Relaxed structures: CdHgTe2

In CdHgTe2, one Hg atom in 9 was replaced by Al, Ga or In. All runs used one cell of 36 atoms, in which the atoms and the lattice relaxed.

Al substituting for Hg in CdHgTe2 (P3m1), 1 in 9, relaxed in LDA (VASP):
{"group": "R3m", "cell": {"a": 13.693, "c": 22.165}, "sites": [["Al", "3a", 0, 0, 0.1121], ["Cd", "9b", 0.1095, 0.2191, 0.2769], ["Cd", "9b", 0.1098, 0.5549, 0.6141], ["Cd", "9b", 0.1106, 0.2211, 0.6114], ["Hg", "3a", 0, 0, 0.4466], ["Hg", "3a", 0, 0, 0.7789], ["Hg", "18c", 0.0006, 0.3316, 0.7776], ["Te", "3a", 0, 0, 0.3198], ["Te", "3a", 0, 0, 0.6528], ["Te", "3a", 0, 0, 0.9922], ["Te", "9b", 0.1056, 0.2113, 0.1493], ["Te", "9b", 0.1106, 0.5553, 0.1522], ["Te", "9b", 0.1106, 0.2212, 0.8213], ["Te", "18c", 0.0019, 0.3337, 0.3177]]}

Ga substituting for Hg in CdHgTe2 (P3m1), 1 in 9, relaxed in LDA (VASP):
{"group": "R3m", "cell": {"a": 13.691, "c": 22.169}, "sites": [["Cd", "9b", 0.1103, 0.2205, 0.2762], ["Cd", "9b", 0.1108, 0.2215, 0.6113], ["Cd", "9b", 0.1109, 0.5555, 0.6148], ["Ga", "3a", 0, 0, 0.1138], ["Hg", "3a", 0, 0, 0.4442], ["Hg", "3a", 0, 0, 0.7782], ["Hg", "18c", 0.0002, 0.3308, 0.7779], ["Te", "3a", 0, 0, 0.318], ["Te", "3a", 0, 0, 0.6524], ["Te", "3a", 0, 0, 0.9925], ["Te", "9b", 0.1076, 0.2151, 0.1491], ["Te", "9b", 0.1104, 0.2208, 0.8218], ["Te", "9b", 0.1109, 0.2218, 0.4854], ["Te", "18c", 0.0017, 0.3338, 0.318]]}

In substituting for Hg in CdHgTe2 (P3m1), 1 in 9, relaxed in LDA (VASP):
{"group": "R3m", "cell": {"a": 13.742, "c": 22.237}, "sites": [["Cd", "9b", 0.1091, 0.5545, 0.6133], ["Cd", "9b", 0.1105, 0.221, 0.6112], ["Cd", "9b", 0.1111, 0.5556, 0.945], ["Hg", "3a", 0, 0, 0.4436], ["Hg", "3a", 0, 0, 0.7785], ["Hg", "18c", 0.0045, 0.3363, 0.4443], ["In", "3a", 0, 0, 0.1142], ["Te", "3a", 0, 0, 0.3174], ["Te", "3a", 0, 0, 0.6525], ["Te", "3a", 0, 0, 0.9864], ["Te", "9b", 0.1072, 0.5536, 0.8184], ["Te", "9b", 0.1106, 0.2211, 0.8207], ["Te", "9b", 0.1106, 0.2211, 0.4854], ["Te", "18c", 0.0011, 0.3343, 0.3183]]}
